Relaxed structures: CaZn2P2

Biaxial strain was applied to CaZn2P2 in the (11-20) plane. Positive strain is tensile. The atoms and the rest of the lattice relaxed, so that the only stress is the imposed one.

CaZn2P2 (P-3m1), relaxed in PBE+D3 (SIESTA):
{"group": "P-3m1", "cell": {"a": 4.015, "c": 6.735}, "sites": [["Ca", "1a", 0, 0, 0], ["P", "2d", "1/3", "2/3", 0.2575], ["Zn", "2d", "1/3", "2/3", 0.6304]]}

CaZn2P2 (P-3m1), -1.5% biaxial strain in the (11-20) plane, relaxed in PBEsol (VASP):
{"group": "C2/m", "cell": {"a": 6.801, "b": 4.017, "c": 6.631, "beta": 90.0}, "sites": [["Ca", "2a", 0, 0, 0], ["P", "4i", 0.1661, 0.5, 0.7402], ["Zn", "4i", 0.169, 0.5, 0.366]]}

CaZn2P2 (P-3m1), -1.5% biaxial strain in the (11-20) plane, relaxed in PBE+D3 (SIESTA):
{"group": "C2/m", "cell": {"a": 6.85, "b": 4.046, "c": 6.633, "beta": 90.0}, "sites": [["Ca", "2a", 0, 0, 0], ["P", "4i", 0.1658, 0.5, 0.7441], ["Zn", "4i", 0.1695, 0.5, 0.3683]]}

CaZn2P2 (P-3m1), -0.75% biaxial strain in the (11-20) plane, relaxed in PBEsol (VASP):
{"group": "C2/m", "cell": {"a": 6.853, "b": 4.001, "c": 6.682, "beta": 90.0}, "sites": [["Ca", "2a", 0, 0, 0], ["P", "4i", 0.1665, 0.5, 0.7394], ["Zn", "4i", 0.1677, 0.5, 0.3664]]}

CaZn2P2 (P-3m1), -0.75% biaxial strain in the (11-20) plane, relaxed in PBE+D3 (SIESTA):
{"group": "C2/m", "cell": {"a": 6.903, "b": 4.03, "c": 6.684, "beta": 90.0}, "sites": [["Ca", "2a", 0, 0, 0], ["P", "4i", 0.1665, 0.5, 0.7433], ["Zn", "4i", 0.1677, 0.5, 0.3689]]}

CaZn2P2 (P-3m1), +0.75% biaxial strain in the (11-20) plane, relaxed in PBEsol (VASP):
{"group": "C2/m", "cell": {"a": 6.957, "b": 3.972, "c": 6.783, "beta": 90.0}, "sites": [["Ca", "2a", 0, 0, 0], ["P", "4i", 0.1668, 0.5, 0.7377], ["Zn", "4i", 0.1657, 0.5, 0.3672]]}

CaZn2P2 (P-3m1), +0.75% biaxial strain in the (11-20) plane, relaxed in PBE+D3 (SIESTA):
{"group": "C2/m", "cell": {"a": 7.007, "b": 3.998, "c": 6.785, "beta": 90.0}, "sites": [["Ca", "2a", 0, 0, 0], ["P", "4i", 0.1668, 0.5, 0.7418], ["Zn", "4i", 0.1656, 0.5, 0.3703]]}

CaZn2P2 (P-3m1), +1.5% biaxial strain in the (11-20) plane, relaxed in PBEsol (VASP):
{"group": "C2/m", "cell": {"a": 7.009, "b": 3.959, "c": 6.833, "beta": 90.0}, "sites": [["Ca", "2a", 0, 0, 0], ["P", "4i", 0.1668, 0.5, 0.7369], ["Zn", "4i", 0.1649, 0.5, 0.3675]]}

CaZn2P2 (P-3m1), +1.5% biaxial strain in the (11-20) plane, relaxed in PBE+D3 (SIESTA):
{"group": "C2/m", "cell": {"a": 7.059, "b": 3.981, "c": 6.835, "beta": 90.0}, "sites": [["Ca", "2a", 0, 0, 0], ["P", "4i", 0.167, 0.5, 0.7411], ["Zn", "4i", 0.1645, 0.5, 0.3715]]}

CaZn2P2 (P-3m1), +1.5% biaxial strain in the (11-20) plane, other dimensions held, relaxed in PBEsol (VASP):
{"group": "C2/m", "cell": {"a": 7.009, "b": 3.987, "c": 6.833, "beta": 90.0}, "sites": [["Ca", "2a", 0, 0, 0], ["P", "4i", 0.1668, 0.5, 0.7367], ["Zn", "4i", 0.1655, 0.5, 0.3673]]}

CaZn2P2 (P-3m1), +1.5% biaxial strain in the (11-20) plane, other dimensions held, relaxed in PBE+D3 (SIESTA):
{"group": "C2/m", "cell": {"a": 7.059, "b": 4.015, "c": 6.835, "beta": 90.0}, "sites": [["Ca", "2a", 0, 0, 0], ["P", "4i", 0.167, 0.5, 0.7408], ["Zn", "4i", 0.1652, 0.5, 0.371]]}
